Tetragonal GeSc2S4 from first principles

This crystal was derived from GeSb2Se4 (I-4m2; itself made from GeSb2Te4 by substitution) by replacing Se by S, then replacing Sb by Sc.

The geometry is from PBEsol (Quantum ESPRESSO, 50 Ry cutoff) under symmetry constraints. Values from the machine-learned potential MACE-MPA-0 follow a separate relaxation.

Computing times, on virtual CPUs of a shared server
Method | k-points | One run
PBEsol (Quantum ESPRESSO) | 9×9×9 | 2.8 min on 8 CPUs
MACE-MPA-0 | n/a | under 1 s on 1 CPU
One run is the wall time to compute the 7-atom cell from scratch, at fixed geometry with those k-points, plus any analysis of its bands, orbitals and charges, which differs between methods.

The formation energy's elemental references include the S8 molecule.

Band gap (eV): PBEsol gives 0.23
Formation energy (eV/atom): PBEsol gives −1.424, MACE-MPA-0 gives −1.332
Volume per atom (Å³): PBEsol gives 19.89, MACE-MPA-0 gives 20.89

At 0 K, MACE-MPA-0 finds it unstable, with imaginary vibration at the zone centre (down to 60i cm⁻¹).

The crystal is tetragonal (I-4m2). Its primitive cell in fractional coordinates:
a, b, c = 6.34, 6.34, 6.34 Å; α, β, γ = 131.69°, 131.69°, 70.72°
Ge 0 0 0
S 0.4952 0.9952 0.5
S 0.257 0.257 0
S 0.0049 0.5048 0.5
S 0.743 0.743 0
Sc 0.5 0.5 0
Sc 0.25 0.75 0.5

Sc has 6 S at 2.51 to 2.60 Å; Ge has 6 S at 2.59 to 2.66 Å.